Relaxed structures: AgC6

In AgC6, every Ag atom was replaced by Ni, Cu, Zn or Pd. Each began in the structure of AgC6, and the atoms and the lattice relaxed within its symmetry.

AgC6 (P6/mmm), unstable to distortion according to a learned potential, relaxed in PBEsol (VASP):
{"group": "P6/mmm", "cell": {"a": 4.25, "c": 5.984}, "sites": [["Ag", "1a", 0, 0, 0], ["C", "6k", 0, 0.3335, 0.5]]}

CuC6 (P6/mmm), unstable to distortion according to a learned potential, relaxed in PBEsol (VASP):
{"group": "P6/mmm", "cell": {"a": 4.33, "c": 3.746}, "sites": [["C", "6k", 0, 0.3357, 0.5], ["Cu", "1a", 0, 0, 0]]}

ZnC6 (P6/mmm), unstable to distortion according to a learned potential, relaxed in PBEsol (VASP):
{"group": "P6/mmm", "cell": {"a": 4.259, "c": 6.756}, "sites": [["C", "6k", 0, 0.3332, 0.5], ["Zn", "1a", 0, 0, 0]]}

ZnC6 (P6/mmm), held on the lattice of AgC6, relaxed in PBEsol (VASP):
{"group": "P6/mmm", "cell": {"a": 4.25, "c": 5.984}, "sites": [["C", "6k", 0, 0.3333, 0.5], ["Zn", "1a", 0, 0, 0]]}
